Relaxed structures: Ta2Ru

In Ta2Ru, every Ta atom was replaced by Ti, Mo or W. Each began in the structure of Ta2Ru, and the atoms and the lattice relaxed within its symmetry.

Ti2Ru (P4/mmm), relaxed in r2SCAN+SOC:
{"group": "P4/mmm", "cell": {"a": 3.068, "c": 9.75}, "sites": [["Ru", "2h", 0.5, 0.5, 0.1581], ["Ti", "1a", 0, 0, 0], ["Ti", "1d", 0.5, 0.5, 0.5], ["Ti", "2g", 0, 0, 0.3115]]}

Mo2Ru (P4/mmm), unstable to distortion according to a learned potential, relaxed in r2SCAN:
{"group": "P4/mmm", "cell": {"a": 3.188, "c": 8.899}, "sites": [["Mo", "1a", 0, 0, 0], ["Mo", "1d", 0.5, 0.5, 0.5], ["Mo", "2g", 0, 0, 0.3306], ["Ru", "2h", 0.5, 0.5, 0.1563]]}

Mo2Ru (P4/mmm), unstable to distortion according to a learned potential, relaxed in PBEsol:
{"group": "P4/mmm", "cell": {"a": 3.173, "c": 8.827}, "sites": [["Mo", "1a", 0, 0, 0], ["Mo", "1d", 0.5, 0.5, 0.5], ["Mo", "2g", 0, 0, 0.3303], ["Ru", "2h", 0.5, 0.5, 0.1568]]}

Mo2Ru (P4/mmm), unstable to distortion according to a learned potential, relaxed in r2SCAN+SOC:
{"group": "P4/mmm", "cell": {"a": 3.186, "c": 8.911}, "sites": [["Mo", "1a", 0, 0, 0], ["Mo", "1d", 0.5, 0.5, 0.5], ["Mo", "2g", 0, 0, 0.3307], ["Ru", "2h", 0.5, 0.5, 0.1563]]}

W2Ru (P4/mmm), unstable to distortion according to a learned potential, relaxed in r2SCAN:
{"group": "P4/mmm", "cell": {"a": 3.196, "c": 8.957}, "sites": [["Ru", "2h", 0.5, 0.5, 0.1562], ["W", "1a", 0, 0, 0], ["W", "1d", 0.5, 0.5, 0.5], ["W", "2g", 0, 0, 0.3292]]}

W2Ru (P4/mmm), unstable to distortion according to a learned potential, relaxed in PBEsol:
{"group": "P4/mmm", "cell": {"a": 3.188, "c": 8.887}, "sites": [["Ru", "2h", 0.5, 0.5, 0.1566], ["W", "1a", 0, 0, 0], ["W", "1d", 0.5, 0.5, 0.5], ["W", "2g", 0, 0, 0.3286]]}

W2Ru (P4/mmm), unstable to distortion according to a learned potential, relaxed in r2SCAN+SOC:
{"group": "P4/mmm", "cell": {"a": 3.193, "c": 8.986}, "sites": [["Ru", "2h", 0.5, 0.5, 0.1559], ["W", "1a", 0, 0, 0], ["W", "1d", 0.5, 0.5, 0.5], ["W", "2g", 0, 0, 0.3296]]}

W2Ru (P4/mmm), held on the lattice of Ta2Ru, relaxed in r2SCAN:
{"group": "P4/mmm", "cell": {"a": 3.195, "c": 9.675}, "sites": [["Ru", "2h", 0.5, 0.5, 0.1527], ["W", "1a", 0, 0, 0], ["W", "1d", 0.5, 0.5, 0.5], ["W", "2g", 0, 0, 0.3349]]}

W2Ru (P4/mmm), held on the lattice of Ta2Ru, relaxed in PBEsol:
{"group": "P4/mmm", "cell": {"a": 3.181, "c": 9.599}, "sites": [["Ru", "2h", 0.5, 0.5, 0.1552], ["W", "1a", 0, 0, 0], ["W", "1d", 0.5, 0.5, 0.5], ["W", "2g", 0, 0, 0.3341]]}

W2Ru (P4/mmm), held on the lattice of Ta2Ru, relaxed in r2SCAN+SOC:
{"group": "P4/mmm", "cell": {"a": 3.191, "c": 9.688}, "sites": [["Ru", "2h", 0.5, 0.5, 0.1525], ["W", "1a", 0, 0, 0], ["W", "1d", 0.5, 0.5, 0.5], ["W", "2g", 0, 0, 0.3351]]}
